Relaxed structures: WMoSSe3

In WMoSSe3, every Mo atom was replaced by Ti, Nb, Hf or Ta. Each began in the structure of WMoSSe3, and the atoms and the lattice relaxed within its symmetry.

WTiSSe3 (P3m1), relaxed in r2SCAN+D3(BJ) (VASP):
{"group": "P3m1", "cell": {"a": 3.349, "c": 12.672}, "sites": [["S", "1b", "1/3", "2/3", 0.3732], ["Se", "1b", "1/3", "2/3", 0.1273], ["Se", "1c", "2/3", "1/3", 0.6167], ["Se", "1c", "2/3", "1/3", 0.8765], ["Ti", "1c", "2/3", "1/3", 0.2598], ["W", "1b", "1/3", "2/3", 0.7465]]}

WTiSSe3 (P3m1), relaxed in rev-vdW-DF2 (VASP):
{"group": "P3m1", "cell": {"a": 3.347, "c": 12.666}, "sites": [["S", "1b", "1/3", "2/3", 0.374], ["Se", "1b", "1/3", "2/3", 0.1258], ["Se", "1c", "2/3", "1/3", 0.6149], ["Se", "1c", "2/3", "1/3", 0.8784], ["Ti", "1c", "2/3", "1/3", 0.2603], ["W", "1b", "1/3", "2/3", 0.7466]]}

WNbSSe3 (P3m1), relaxed in r2SCAN+D3(BJ) (VASP):
{"group": "P3m1", "cell": {"a": 3.347, "c": 12.739}, "sites": [["Nb", "1c", "2/3", "1/3", 0.2586], ["S", "1b", "1/3", "2/3", 0.3778], ["Se", "1b", "1/3", "2/3", 0.1234], ["Se", "1c", "2/3", "1/3", 0.6175], ["Se", "1c", "2/3", "1/3", 0.876], ["W", "1b", "1/3", "2/3", 0.7468]]}

WHfSSe3 (P3m1), relaxed in r2SCAN+D3(BJ) (VASP):
{"group": "P3m1", "cell": {"a": 3.441, "c": 12.81}, "sites": [["Hf", "1c", "2/3", "1/3", 0.2584], ["S", "1b", "1/3", "2/3", 0.3783], ["Se", "1b", "1/3", "2/3", 0.1222], ["Se", "1c", "2/3", "1/3", 0.6209], ["Se", "1c", "2/3", "1/3", 0.8732], ["W", "1b", "1/3", "2/3", 0.747]]}

WTaSSe3 (P3m1), relaxed in r2SCAN+D3(BJ) (VASP):
{"group": "P3m1", "cell": {"a": 3.344, "c": 12.796}, "sites": [["S", "1b", "1/3", "2/3", 0.3769], ["Se", "1b", "1/3", "2/3", 0.1241], ["Se", "1c", "2/3", "1/3", 0.6181], ["Se", "1c", "2/3", "1/3", 0.8757], ["Ta", "1c", "2/3", "1/3", 0.2583], ["W", "1b", "1/3", "2/3", 0.7469]]}

WHfSSe3 (P3m1), held on the lattice of WMoSSe3, relaxed in r2SCAN+D3(BJ) (VASP):
{"group": "P3m1", "cell": {"a": 3.268, "c": 12.861}, "sites": [["Hf", "1c", "2/3", "1/3", 0.2584], ["S", "1b", "1/3", "2/3", 0.3817], ["Se", "1b", "1/3", "2/3", 0.1191], ["Se", "1c", "2/3", "1/3", 0.6168], ["Se", "1c", "2/3", "1/3", 0.8771], ["W", "1b", "1/3", "2/3", 0.7469]]}

WHfSSe3 (P3m1), held on the lattice of WMoSSe3, relaxed in rev-vdW-DF2 (VASP):
{"group": "P3m1", "cell": {"a": 3.269, "c": 12.872}, "sites": [["Hf", "1c", "2/3", "1/3", 0.26], ["S", "1b", "1/3", "2/3", 0.3844], ["Se", "1b", "1/3", "2/3", 0.1162], ["Se", "1c", "2/3", "1/3", 0.6146], ["Se", "1c", "2/3", "1/3", 0.8784], ["W", "1b", "1/3", "2/3", 0.7464]]}
